Relaxed structures: Nb5Mo5Si6

One point defect at a time was put into Nb5Mo5Si6: Si vacancy (site 4 of 5); N interstitial. The perfect cell has 32 atoms. Its lattice was held, and the atoms relaxed.

Nb5Mo5Si6 (P1), relaxed in r2SCAN:
32
Lattice="6.9254 2.5062 0.0002 -0.0298 -2.506 -6.9453 0.0005 10.0232 0.0003" pbc="T T T"
Nb -0.019 2.506 -6.94
Mo 2.746 2.507 -6.925
Nb -0.019 7.518 -6.94
Mo 2.746 7.518 -6.925
Si 4.818 1.262 -5.95
Si 4.819 3.75 -5.949
Si 4.818 6.274 -5.95
Si 4.819 8.761 -5.949
Nb 2.737 0 -4.897
Mo 6.838 2.505 -4.877
Nb 2.737 5.011 -4.897
Mo 6.839 7.516 -4.877
Si 1.36 2.506 -4.764
Si 1.36 7.517 -4.764
Mo 5.847 5.013 -3.888
Mo 5.847 10.024 -3.888
Nb 3.824 2.506 -3.845
Nb 3.824 7.518 -3.845
Nb 1.375 1.251 -2.444
Si 5.961 2.505 -2.425
Nb 1.376 3.76 -2.444
Si 3.738 5.012 -2.42
Nb 1.376 6.263 -2.444
Si 5.961 7.517 -2.424
Nb 1.376 8.772 -2.444
Si 3.738 10.024 -2.42
Mo 3.816 2.506 -1.02
Mo 5.873 5.011 -1.049
Mo 3.816 7.517 -1.02
Mo 5.873 10.023 -1.048
Si 1.354 2.506 -0.116
Si 1.355 7.518 -0.116

Nb5Mo5Si6 (P1), relaxed in PBEsol:
32
Lattice="6.8922 2.4926 0 -0.0294 -2.4924 -6.909 0.0006 9.9687 0.0004" pbc="T T T"
Nb -0.019 2.493 -6.905
Mo 2.733 2.493 -6.896
Nb -0.019 7.477 -6.905
Mo 2.734 7.478 -6.895
Si 4.796 1.254 -5.916
Si 4.797 3.73 -5.916
Si 4.796 6.239 -5.915
Si 4.797 8.715 -5.915
Nb 2.722 0 -4.872
Nb 2.723 4.984 -4.871
Mo 6.811 2.491 -4.85
Mo 6.811 7.476 -4.85
Si 1.354 2.492 -4.742
Si 1.355 7.476 -4.742
Mo 5.823 4.985 -3.859
Mo 5.823 9.969 -3.859
Nb 3.804 2.493 -3.822
Nb 3.804 7.477 -3.821
Nb 1.368 1.245 -2.431
Si 5.932 2.492 -2.413
Nb 1.369 3.74 -2.431
Si 3.717 4.985 -2.41
Nb 1.369 6.229 -2.431
Si 5.932 7.476 -2.413
Nb 1.369 8.724 -2.431
Si 3.717 9.969 -2.41
Mo 3.795 2.493 -1.017
Mo 5.844 4.984 -1.049
Mo 3.796 7.477 -1.017
Mo 5.844 9.968 -1.049
Si 1.348 2.493 -0.114
Si 1.348 7.477 -0.113

A neutral Si vacancy (site 4 of 5) in Nb5Mo5Si6 (P1), 32-atom cell, relaxed in r2SCAN:
31
Lattice="6.9254 2.5062 0.0002 -0.0298 -2.506 -6.9453 0.0005 10.0232 0.0003" pbc="T T T"
Mo 2.75 2.504 -6.919
Nb -0.017 7.505 -6.929
Mo 2.712 7.513 -6.943
Si 4.805 6.273 -5.986
Si 4.806 8.758 -5.96
Si 4.826 1.267 -5.923
Si 4.827 3.749 -5.944
Nb 2.718 0.003 -4.909
Mo 6.865 2.506 -4.874
Nb 2.727 5.006 -4.906
Mo 6.827 7.514 -4.854
Si 1.361 2.48 -4.756
Si 1.357 7.542 -4.755
Mo 5.849 5.013 -3.885
Nb 3.828 7.497 -3.87
Nb 3.834 2.517 -3.847
Mo 5.854 10.027 -3.808
Nb 1.472 1.226 -2.425
Si 5.997 2.482 -2.419
Nb 1.367 3.75 -2.445
Si 3.732 5.009 -2.42
Nb 1.376 6.275 -2.448
Si 5.932 7.544 -2.415
Nb 1.487 8.8 -2.431
Mo 5.831 10.028 -1.205
Mo 3.795 2.549 -0.982
Mo 5.883 5.014 -1.049
Mo 3.766 7.475 -0.986
Si 1.349 2.5 -0.12
Si 1.3 7.525 -0.117
Nb 0.008 5.027 -0.002

A neutral Si vacancy (site 4 of 5) in Nb5Mo5Si6 (P1), 32-atom cell, relaxed in PBEsol:
31
Lattice="6.8922 2.4926 0 -0.0294 -2.4924 -6.909 0.0006 9.9687 0.0004" pbc="T T T"
Mo 2.738 2.49 -6.89
Nb -0.02 7.466 -6.897
Si 4.804 1.258 -5.889
Si 4.804 3.73 -5.91
Si 4.785 6.239 -5.949
Si 4.785 8.71 -5.925
Nb 2.709 0.003 -4.876
Nb 2.711 4.979 -4.883
Mo 6.835 2.493 -4.85
Mo 6.8 7.474 -4.824
Si 1.356 2.467 -4.734
Si 1.349 7.501 -4.735
Mo 5.826 4.985 -3.852
Nb 3.817 2.502 -3.821
Nb 3.808 7.459 -3.844
Mo 5.821 9.97 -3.783
Nb 1.468 1.22 -2.412
Si 5.971 2.476 -2.411
Nb 1.363 3.73 -2.43
Si 3.711 4.984 -2.41
Nb 1.367 6.24 -2.436
Si 5.906 7.493 -2.402
Nb 1.482 8.753 -2.419
Mo 5.779 9.974 -1.204
Mo 3.784 2.53 -0.984
Mo 5.854 4.985 -1.049
Mo 3.747 7.442 -0.988
Si 1.348 2.485 -0.116
Si 1.284 7.486 -0.118
Nb 0.007 4.998 -0.002
Mo 2.736 9.964 -0.008

A neutral N interstitial in Nb5Mo5Si6 (P1), 32-atom cell, relaxed in r2SCAN:
33
Lattice="6.9254 2.5062 0.0002 -0.0298 -2.506 -6.9453 0.0005 10.0232 0.0003" pbc="T T T"
Mo 2.724 2.532 -6.891
Nb 6.89 4.997 -6.918
Nb 0.008 7.465 -6.912
Mo 2.764 7.479 -6.897
Si 4.82 1.239 -5.897
Si 4.819 3.732 -5.949
Si 4.821 6.254 -5.92
Si 4.825 8.735 -5.924
Nb 2.749 -0.02 -4.89
Mo 6.876 2.446 -4.904
Nb 2.71 5.014 -4.883
Mo 6.834 7.516 -4.861
Si 1.342 2.477 -4.74
Si 1.364 7.509 -4.743
Nb 3.81 2.552 -3.855
Mo 5.842 4.966 -3.939
Mo 5.852 10.015 -3.863
Nb 3.823 7.509 -3.824
Nb 1.395 1.226 -2.429
Si 6.048 2.266 -2.431
Nb 1.346 3.745 -2.417
N 4.88 3.678 -2.402
Si 3.668 5.141 -2.392
Nb 1.321 6.253 -2.429
Si 5.943 7.461 -2.412
Nb 1.452 8.743 -2.418
Si 3.757 10.065 -2.401
Mo 5.871 4.931 -0.971
Mo 3.826 7.509 -1.002
Mo 5.868 10.011 -1.032
Mo 3.77 2.505 -0.904
Si 1.351 2.48 -0.105
Si 1.354 7.479 -0.102

A neutral N interstitial in Nb5Mo5Si6 (P1), 32-atom cell, relaxed in PBEsol:
33
Lattice="6.8922 2.4926 0 -0.0294 -2.4924 -6.909 0.0006 9.9687 0.0004" pbc="T T T"
Mo 2.711 2.509 -6.858
Nb 6.857 4.967 -6.879
Nb 0.007 7.426 -6.879
Mo 2.75 7.444 -6.869
Si 4.8 1.231 -5.863
Si 4.794 3.713 -5.916
Si 4.797 6.218 -5.885
Si 4.802 8.689 -5.897
Nb 2.738 -0.018 -4.863
Mo 6.844 2.438 -4.874
Nb 2.694 4.986 -4.859
Mo 6.806 7.47 -4.834
Si 1.341 2.467 -4.715
Si 1.359 7.471 -4.724
Mo 5.817 4.933 -3.902
Nb 3.798 2.539 -3.826
Nb 3.803 7.472 -3.804
Mo 5.829 9.946 -3.841
Nb 1.383 1.216 -2.416
Si 6.017 2.232 -2.42
Nb 1.341 3.725 -2.402
N 4.856 3.683 -2.389
Si 3.637 5.14 -2.379
Nb 1.305 6.219 -2.418
Si 5.911 7.413 -2.397
Nb 1.446 8.694 -2.405
Si 3.737 10.007 -2.392
Mo 5.844 4.903 -0.975
Mo 3.8 7.471 -0.995
Mo 5.84 9.944 -1.028
Mo 3.765 2.502 -0.92
Si 1.351 2.466 -0.102
Si 1.346 7.438 -0.099
